Relaxed structures: Cu15Al4

Biaxial strain was applied to Cu15Al4 in the (001) plane. Positive strain is tensile. The atoms and the rest of the lattice relaxed, so that the only stress is the imposed one.

Cu15Al4 (P4/mmm), relaxed in LDA:
{"group": "P4/mmm", "cell": {"a": 3.561, "c": 17.619}, "sites": [["Al", "2g", 0, 0, 0.19], ["Al", "2g", 0, 0, 0.3968], ["Cu", "1c", 0.5, 0.5, 0], ["Cu", "2e", 0, 0.5, 0.5], ["Cu", "2h", 0.5, 0.5, 0.1903], ["Cu", "2h", 0.5, 0.5, 0.3964], ["Cu", "4i", 0, 0.5, 0.0888], ["Cu", "4i", 0, 0.5, 0.2933]]}

Cu15Al4 (P4/mmm), +1.5% biaxial strain in the (001) plane, relaxed in r2SCAN:
{"group": "P4/mmm", "cell": {"a": 3.666, "c": 17.547}, "sites": [["Al", "2g", 0, 0, 0.1903], ["Al", "2g", 0, 0, 0.3966], ["Cu", "1c", 0.5, 0.5, 0], ["Cu", "2e", 0, 0.5, 0.5], ["Cu", "2h", 0.5, 0.5, 0.1902], ["Cu", "2h", 0.5, 0.5, 0.3964], ["Cu", "4i", 0, 0.5, 0.089], ["Cu", "4i", 0, 0.5, 0.2934]]}

Cu15Al4 (P4/mmm), +1.5% biaxial strain in the (001) plane, relaxed in LDA:
{"group": "P4/mmm", "cell": {"a": 3.615, "c": 17.253}, "sites": [["Al", "2g", 0, 0, 0.1895], ["Al", "2g", 0, 0, 0.3964], ["Cu", "1c", 0.5, 0.5, 0], ["Cu", "2e", 0, 0.5, 0.5], ["Cu", "2h", 0.5, 0.5, 0.1897], ["Cu", "2h", 0.5, 0.5, 0.3962], ["Cu", "4i", 0, 0.5, 0.0882], ["Cu", "4i", 0, 0.5, 0.293]]}

Cu15Al4 (P4/mmm), +3% biaxial strain in the (001) plane, relaxed in r2SCAN:
{"group": "P4/mmm", "cell": {"a": 3.721, "c": 17.111}, "sites": [["Al", "2g", 0, 0, 0.1904], ["Al", "2g", 0, 0, 0.3966], ["Cu", "1c", 0.5, 0.5, 0], ["Cu", "2e", 0, 0.5, 0.5], ["Cu", "2h", 0.5, 0.5, 0.19], ["Cu", "2h", 0.5, 0.5, 0.3965], ["Cu", "4i", 0, 0.5, 0.0887], ["Cu", "4i", 0, 0.5, 0.2935]]}

Cu15Al4 (P4/mmm), +3% biaxial strain in the (001) plane, relaxed in LDA:
{"group": "P4/mmm", "cell": {"a": 3.668, "c": 16.812}, "sites": [["Al", "2g", 0, 0, 0.1896], ["Al", "2g", 0, 0, 0.3965], ["Cu", "1c", 0.5, 0.5, 0], ["Cu", "2e", 0, 0.5, 0.5], ["Cu", "2h", 0.5, 0.5, 0.1896], ["Cu", "2h", 0.5, 0.5, 0.3963], ["Cu", "4i", 0, 0.5, 0.0879], ["Cu", "4i", 0, 0.5, 0.2931]]}

Cu15Al4 (P4/mmm), +4.5% biaxial strain in the (001) plane, relaxed in r2SCAN:
{"group": "P4/mmm", "cell": {"a": 3.775, "c": 16.548}, "sites": [["Al", "2g", 0, 0, 0.1915], ["Al", "2g", 0, 0, 0.3976], ["Cu", "1c", 0.5, 0.5, 0], ["Cu", "2e", 0, 0.5, 0.5], ["Cu", "2h", 0.5, 0.5, 0.1906], ["Cu", "2h", 0.5, 0.5, 0.397], ["Cu", "4i", 0, 0.5, 0.0886], ["Cu", "4i", 0, 0.5, 0.2945]]}

Cu15Al4 (P4/mmm), +4.5% biaxial strain in the (001) plane, relaxed in LDA:
{"group": "P4/mmm", "cell": {"a": 3.721, "c": 16.296}, "sites": [["Al", "2g", 0, 0, 0.1904], ["Al", "2g", 0, 0, 0.3973], ["Cu", "1c", 0.5, 0.5, 0], ["Cu", "2e", 0, 0.5, 0.5], ["Cu", "2h", 0.5, 0.5, 0.1899], ["Cu", "2h", 0.5, 0.5, 0.3967], ["Cu", "4i", 0, 0.5, 0.0878], ["Cu", "4i", 0, 0.5, 0.2939]]}

Cu15Al4 (P4/mmm), +4.5% biaxial strain in the (001) plane, other dimensions held, relaxed in r2SCAN:
{"group": "P4/mmm", "cell": {"a": 3.775, "c": 17.921}, "sites": [["Al", "2g", 0, 0, 0.1918], ["Al", "2g", 0, 0, 0.397], ["Cu", "1c", 0.5, 0.5, 0], ["Cu", "2e", 0, 0.5, 0.5], ["Cu", "2h", 0.5, 0.5, 0.1917], ["Cu", "2h", 0.5, 0.5, 0.3968], ["Cu", "4i", 0, 0.5, 0.0915], ["Cu", "4i", 0, 0.5, 0.2944]]}

Cu15Al4 (P4/mmm), +4.5% biaxial strain in the (001) plane, other dimensions held, relaxed in LDA:
{"group": "P4/mmm", "cell": {"a": 3.721, "c": 17.619}, "sites": [["Al", "2g", 0, 0, 0.1905], ["Al", "2g", 0, 0, 0.3966], ["Cu", "1c", 0.5, 0.5, 0], ["Cu", "2e", 0, 0.5, 0.5], ["Cu", "2h", 0.5, 0.5, 0.1907], ["Cu", "2h", 0.5, 0.5, 0.3964], ["Cu", "4i", 0, 0.5, 0.09], ["Cu", "4i", 0, 0.5, 0.2937]]}
